Relaxed structures: PtAu15

In PtAu15, every Au atom was replaced by Ni, Cu or Pd. Each began in the structure of PtAu15, and the atoms and the lattice relaxed within its symmetry.

PtAu15 (P-6m2), relaxed in PBEsol (our DFT code):
{"group": "P-6m2", "cell": {"a": 5.697, "c": 9.606}, "sites": [["Au", "1b", 0, 0, 0.5], ["Au", "2h", "1/3", "2/3", 0.2512], ["Au", "3j", 0.0008, 0.5004, 0], ["Au", "3k", 0.5006, 0.0013, 0.5], ["Au", "6n", 0.3318, 0.1659, 0.2479], ["Pt", "1a", 0, 0, 0]]}

PtAu15 (P-6m2), relaxed in LAK (VASP):
{"group": "P-6m2", "cell": {"a": 5.955, "c": 9.933}, "sites": [["Au", "1b", 0, 0, 0.5], ["Au", "2h", "1/3", "2/3", 0.2526], ["Au", "3j", 0.0017, 0.5008, 0], ["Au", "3k", 0.5011, 0.0022, 0.5], ["Au", "6n", 0.331, 0.1655, 0.2466], ["Pt", "1a", 0, 0, 0]]}

PtNi15 (P-6m2), spin-polarized, relaxed in PBEsol (our DFT code):
{"group": "P-6m2", "cell": {"a": 4.952, "c": 8.108}, "sites": [["Ni", "1b", 0, 0, 0.5], ["Ni", "2h", "1/3", "2/3", 0.2515], ["Ni", "3j", 0.5005, 0.0011, 0], ["Ni", "3k", 0.0018, 0.5009, 0.5], ["Ni", "6n", 0.3371, 0.1686, 0.2555], ["Pt", "1a", 0, 0, 0]]}

PtCu15 (P-6m2), relaxed in PBEsol (our DFT code):
{"group": "P-6m2", "cell": {"a": 5.074, "c": 8.34}, "sites": [["Cu", "1b", 0, 0, 0.5], ["Cu", "2h", "1/3", "2/3", 0.251], ["Cu", "3j", 0.5003, 0.0006, 0], ["Cu", "3k", 0.0009, 0.5005, 0.5], ["Cu", "6n", 0.3358, 0.1679, 0.2548], ["Pt", "1a", 0, 0, 0]]}

PtPd15 (P-6m2), relaxed in PBEsol (our DFT code):
{"group": "P-6m2", "cell": {"a": 5.449, "c": 9.108}, "sites": [["Pd", "1b", 0, 0, 0.5], ["Pd", "2h", "1/3", "2/3", 0.2511], ["Pd", "3j", 0.0003, 0.5002, 0], ["Pd", "3k", 0.5003, 0.0006, 0.5], ["Pd", "6n", 0.3327, 0.1663, 0.2498], ["Pt", "1a", 0, 0, 0]]}

PtPd15 (P-6m2), relaxed in LAK (VASP):
{"group": "P-6m2", "cell": {"a": 5.651, "c": 9.486}, "sites": [["Pd", "1b", 0, 0, 0.5], ["Pd", "2h", "1/3", "2/3", 0.2514], ["Pd", "3j", 0.0007, 0.5004, 0], ["Pd", "3k", 0.5005, 0.0011, 0.5], ["Pd", "6n", 0.3321, 0.1661, 0.2492], ["Pt", "1a", 0, 0, 0]]}

PtPd15 (P-6m2), held on the lattice of PtAu15, relaxed in r2SCAN (our DFT code):
{"group": "P-6m2", "cell": {"a": 5.743, "c": 9.756}, "sites": [["Pd", "1b", 0, 0, 0.5], ["Pd", "2h", "1/3", "2/3", 0.2524], ["Pd", "3j", 0.001, 0.5005, 0], ["Pd", "3k", 0.5008, 0.0015, 0.5], ["Pd", "6n", 0.3311, 0.1656, 0.2478], ["Pt", "1a", 0, 0, 0]]}

PtPd15 (P-6m2), held on the lattice of PtAu15, relaxed in PBEsol (our DFT code):
{"group": "P-6m2", "cell": {"a": 5.697, "c": 9.606}, "sites": [["Pd", "1b", 0, 0, 0.5], ["Pd", "2h", "1/3", "2/3", 0.252], ["Pd", "3j", 0.0008, 0.5004, 0], ["Pd", "3k", 0.5006, 0.0011, 0.5], ["Pd", "6n", 0.3314, 0.1657, 0.2482], ["Pt", "1a", 0, 0, 0]]}
